Relaxed structures: CaZrSi2O7

In CaZrSi2O7, one Si atom in 6 was replaced by B, Ga or Sb. All runs used one cell of 33 atoms, in which the atoms and the lattice relaxed.

B substituting for Si in CaZrSi2O7 (C2), 1 in 6, spin-polarized, relaxed in HSE06:
33
Lattice="5.863 0.0083 4.5919 4.3138 4.3395 -4.543 -4.3049 4.3342 4.5463" pbc="T T T"
O 2.821 2.537 -1.252
O 5.702 3.906 -1.041
O 1.747 5.643 -0.955
Ca 3.422 4.348 0.028
Zr 0.022 5.217 0.038
Zr 6.72 5.314 0.089
O 1.61 1.256 0.976
O 4.935 5.755 0.982
O 1.068 3.859 1.101
O 7.819 3.907 1.159
O 3.995 2.532 1.315
O 0.643 6.868 1.269
B 4.359 6.83 1.754
Si 1.086 2.454 1.931
Si 7.847 2.502 1.971
O -0.446 2.009 2.317
O 6.331 1.976 2.335
O 3.048 6.445 2.296
Si -1.964 2.501 2.662
Si 4.801 2.456 2.709
Si 1.498 6.85 2.652
O 5.153 6.867 3.11
O 1.922 2.559 3.296
O -1.999 3.905 3.464
O 4.826 3.86 3.53
O 0.936 5.635 3.599
O 4.25 1.274 3.671
Ca -4.288 4.336 4.528
Ca 2.467 4.339 4.615
Zr -0.851 5.24 4.599
O 4.095 5.68 5.5
O 0.081 3.778 5.63
O 3.053 2.572 5.893

B substituting for Si in CaZrSi2O7 (C2), 1 in 6, spin-polarized, relaxed in PBEsol:
33
Lattice="5.8359 0.0277 4.5629 4.3285 4.3205 -4.5402 -4.3149 4.3424 4.574" pbc="T T T"
O 2.873 2.543 -1.238
O 5.645 3.932 -1.044
O 1.759 5.64 -0.93
Ca 3.398 4.351 0.045
Zr 6.697 5.306 0.096
O 1.625 1.235 0.952
O 4.914 5.761 1.004
O 1.062 3.862 1.058
O 7.691 3.892 1.183
O 4.012 2.537 1.297
O 0.623 6.899 1.258
B 4.406 6.853 1.824
Si 1.084 2.452 1.898
Si 7.811 2.489 1.989
O -0.441 1.986 2.314
O 3.011 6.506 2.265
O 6.316 1.923 2.445
Si -1.953 2.503 2.661
Si 4.765 2.451 2.727
Si 1.447 6.89 2.668
O 5.123 6.828 3.138
O 1.924 2.574 3.274
O -1.97 3.917 3.472
O 4.75 3.874 3.528
O 0.938 5.64 3.603
O 4.206 1.252 3.678
Ca 2.464 4.334 4.581
Zr -0.834 5.244 4.629
Zr 5.817 5.277 4.568
O 4.05 5.673 5.534
O 0.138 3.821 5.671
O 3.03 2.599 5.859
Ca 1.635 4.368 8.929

Ga substituting for Si in CaZrSi2O7 (C2), 1 in 6, spin-polarized, relaxed in HSE06:
33
Lattice="5.9337 -0.0426 4.6273 4.4018 4.4385 -4.6711 -4.3989 4.3462 4.588" pbc="T T T"
Ca 4.375 4.469 -4.464
O 2.807 2.651 -1.323
O 6.206 3.872 -1.32
O 1.743 5.735 -1
Zr 6.943 5.314 -0.131
Zr -0.001 5.275 0.042
Ca 3.262 4.392 0.202
O 5.158 5.448 0.73
O 1.585 1.358 0.966
O 8.073 3.971 1.045
O 1.008 3.917 1.164
O 3.988 2.562 1.332
O 0.576 6.92 1.262
Ga 4.509 6.857 1.653
Si 7.974 2.576 1.883
Si 1.023 2.495 1.978
O 2.917 6.085 2.126
O 6.422 2.13 2.151
O -0.527 2.047 2.323
Si 1.51 6.786 2.576
Si -2.07 2.499 2.713
Si 4.907 2.501 2.664
O 1.892 2.543 3.332
O 5.369 6.933 3.345
O -2.073 3.91 3.525
O 4.924 3.897 3.51
O 0.841 5.737 3.62
O 4.43 1.31 3.665
Zr -0.974 5.375 4.563
Ca 2.386 4.377 4.655
O 0.142 4.023 5.535
O 4.11 5.709 5.493
O 2.983 2.524 5.983

Ga substituting for Si in CaZrSi2O7 (C2), 1 in 6, spin-polarized, relaxed in PBEsol:
33
Lattice="5.9291 -0.0315 4.6323 4.3997 4.4071 -4.6674 -4.3956 4.334 4.6034" pbc="T T T"
Ca 4.383 4.393 -4.56
O 2.836 2.644 -1.285
O 6.225 3.837 -1.316
O 1.791 5.663 -0.991
Zr 6.952 5.262 -0.111
Ca 3.235 4.409 0.24
O 5.167 5.435 0.753
O 1.584 1.326 0.948
O 1.013 3.922 1.115
O 8.086 3.972 1.07
O 3.969 2.554 1.337
O 0.543 6.901 1.284
Ga 4.556 6.822 1.791
Si 1.021 2.504 1.934
Si 7.979 2.582 1.926
O 2.903 6.022 2.098
O 6.406 2.195 2.223
O -0.515 2.052 2.327
Si 1.511 6.743 2.579
Si -2.07 2.478 2.716
Si 4.87 2.53 2.696
O 1.909 2.533 3.307
O 5.396 6.904 3.399
O -2.088 3.9 3.533
O 4.792 3.927 3.537
O 4.414 1.304 3.673
O 0.849 5.703 3.655
Ca 2.417 4.348 4.645
Zr -0.978 5.319 4.584
Zr 5.88 5.304 4.609
O 0.164 3.991 5.553
O 4.073 5.657 5.584
O 3.018 2.514 5.95

Ga substituting for Si in CaZrSi2O7 (C2), 1 in 6, spin-polarized, relaxed in r2SCAN:
33
Lattice="5.9421 -0.0349 4.6318 4.3977 4.4349 -4.655 -4.3919 4.3507 4.5826" pbc="T T T"
Ca 4.38 4.456 -4.482
O 2.811 2.659 -1.307
O 6.195 3.866 -1.306
O 1.76 5.718 -0.998
Zr 6.944 5.307 -0.117
Zr -0.006 5.283 0.033
Ca 3.27 4.4 0.209
O 5.167 5.438 0.768
O 1.582 1.35 0.975
O 8.093 3.984 1.063
O 1.023 3.921 1.158
O 3.987 2.569 1.338
O 0.588 6.924 1.262
Ga 4.535 6.855 1.697
Si 7.981 2.593 1.906
Si 1.024 2.501 1.976
O 2.928 6.078 2.146
O 6.424 2.161 2.172
O -0.529 2.062 2.319
Si 1.515 6.786 2.58
Si -2.071 2.505 2.712
Si 4.903 2.517 2.673
O 1.892 2.549 3.333
O 5.409 6.934 3.353
O -2.088 3.915 3.527
O 4.884 3.91 3.526
O 0.846 5.731 3.619
O 4.437 1.317 3.669
Ca 2.412 4.387 4.631
Zr -0.968 5.37 4.572
O 0.16 4.02 5.543
O 4.114 5.719 5.515
O 2.987 2.544 5.983

Sb substituting for Si in CaZrSi2O7 (C2), 1 in 6, spin-polarized, relaxed in HSE06:
33
Lattice="5.9494 -0.0218 4.5938 4.5291 4.5175 -4.7655 -4.4298 4.2399 4.5983" pbc="T T T"
Ca 4.393 4.541 -4.437
O 2.854 2.707 -1.373
O 6.309 3.913 -1.372
O 1.935 5.708 -1.085
Zr 7.042 5.439 -0.235
Ca 3.3 4.403 0.2
O 5.187 5.636 0.684
O 1.625 1.332 0.871
O 8.076 4.04 0.969
O 1.017 3.899 1.07
O 0.697 6.888 1.197
O 4.016 2.576 1.289
Sb 4.474 7.084 1.746
Si 8.012 2.636 1.803
Si 1.029 2.473 1.87
O 6.473 2.166 2.118
O -0.499 1.911 2.18
O 2.909 5.837 2.247
Si 4.942 2.487 2.613
Si 1.527 6.717 2.563
Si -2.027 2.363 2.681
O 1.865 2.496 3.256
O 5.546 6.984 3.307
O 4.945 3.897 3.445
O -1.893 3.768 3.491
O 4.406 1.289 3.599
O 0.816 5.714 3.585
Ca 2.546 4.366 4.475
Zr -0.987 5.325 4.457
Zr 6 5.319 4.494
O 0.42 4.116 5.439
O 4.187 5.679 5.459
O 3.049 2.459 5.907

Sb substituting for Si in CaZrSi2O7 (C2), 1 in 6, spin-polarized, relaxed in PBEsol:
33
Lattice="5.9491 -0.0221 4.6071 4.5202 4.5156 -4.7682 -4.4158 4.2249 4.5933" pbc="T T T"
Ca 4.389 4.545 -4.438
O 2.857 2.716 -1.363
O 6.349 3.909 -1.391
O 1.927 5.675 -1.092
Zr 7.05 5.429 -0.236
Ca 3.292 4.401 0.206
O 5.196 5.587 0.678
O 1.624 1.319 0.881
O 8.095 4.055 0.977
O 1.026 3.901 1.071
O 0.681 6.883 1.192
O 3.99 2.579 1.291
Si 8.016 2.644 1.816
Sb 4.495 7.063 1.754
Si 1.035 2.472 1.884
O 6.467 2.172 2.111
O -0.501 1.899 2.181
O 2.909 5.791 2.218
Si 1.536 6.694 2.549
Si 4.93 2.487 2.614
Si -2.038 2.352 2.679
O 1.876 2.502 3.277
O 5.58 6.983 3.331
O -1.909 3.761 3.501
O 4.922 3.899 3.459
O 4.416 1.275 3.606
O 0.832 5.697 3.596
Ca 2.55 4.361 4.488
Zr -0.987 5.311 4.454
Zr 6.002 5.3 4.503
O 0.42 4.119 5.439
O 4.191 5.656 5.466
O 3.035 2.466 5.911

Sb substituting for Si in CaZrSi2O7 (C2), 1 in 6, spin-polarized, relaxed in r2SCAN:
33
Lattice="5.9554 -0.013 4.5968 4.5358 4.5244 -4.7626 -4.4231 4.2326 4.5949" pbc="T T T"
Ca 4.41 4.551 -4.441
O 2.856 2.72 -1.366
O 6.294 3.915 -1.356
O 1.943 5.702 -1.098
Zr 7.054 5.449 -0.23
Ca 3.317 4.413 0.197
O 5.2 5.641 0.697
O 1.63 1.329 0.886
O 8.099 4.053 0.975
O 1.033 3.9 1.069
O 0.715 6.891 1.189
O 4.021 2.586 1.288
Sb 4.476 7.102 1.748
Si 8.025 2.649 1.81
Si 1.035 2.479 1.877
O 6.483 2.176 2.113
O -0.495 1.915 2.183
O 2.922 5.83 2.262
Si 4.949 2.491 2.609
Si 1.533 6.712 2.562
Si -2.028 2.361 2.675
O 1.872 2.509 3.262
O 5.558 7.002 3.307
O 4.945 3.898 3.447
O -1.909 3.762 3.496
O 4.416 1.286 3.59
O 0.82 5.696 3.571
Ca 2.568 4.375 4.473
Zr -0.981 5.319 4.457
Zr 6.016 5.323 4.488
O 0.45 4.125 5.445
O 4.208 5.679 5.47
O 3.06 2.475 5.901
